Relaxed structures: ZnSiP2

The amount of Cu in ZnSiP2 was varied, by putting it in place of one Zn atom in cells of 36 and 16 atoms. In each cell the atoms and the lattice relaxed.

Cu substituting for Zn in ZnSiP2 (P3m1), 11.1% Cu, relaxed in PBEsol (VASP):
{"group": "R3m", "cell": {"a": 11.169, "c": 18.686}, "sites": [["Cu", "3a", 0, 0, 0.7795], ["P", "3a", 0, 0, 0.2342], ["P", "3a", 0, 0, 0.567], ["P", "3a", 0, 0, 0.8992], ["P", "9b", 0.2121, 0.106, 0.7356], ["P", "9b", 0.2217, 0.4434, 0.7351], ["P", "9b", 0.222, 0.4441, 0.0678], ["P", "18c", 0.0006, 0.3334, 0.5677], ["Si", "9b", 0.2203, 0.1101, 0.9513], ["Si", "9b", 0.2216, 0.1108, 0.6184], ["Si", "9b", 0.222, 0.444, 0.9506], ["Zn", "3a", 0, 0, 0.1064], ["Zn", "3a", 0, 0, 0.4392], ["Zn", "18c", 0.0032, 0.3348, 0.4393]]}

Cu substituting for Zn in ZnSiP2 (P3m1), 25% Cu, relaxed in PBEsol (VASP):
16
Lattice="-3.6935 -0.0022 -6.245 3.6935 -0.0022 -6.245 -3.6935 -6.4065 -0.0023" pbc="T T T"
P -1.847 -5.34 -10.223
P -0.004 -2.136 -10.189
Si -3.686 -6.399 -9.237
Si -1.847 -3.222 -9.243
P -1.847 -3.204 -7.053
P -3.771 -6.368 -7.045
Zn -1.847 -5.368 -6.35
Zn -3.72 -2.125 -6.347
Zn 0.026 -2.125 -6.347
Cu -5.54 -5.337 -6.214
P -1.847 -5.344 -3.956
P 0.004 -2.134 -3.944
Si -3.701 -6.397 -2.992
Si -1.847 -3.211 -3
P -3.616 -6.366 -0.8
P -1.847 -3.291 -0.808
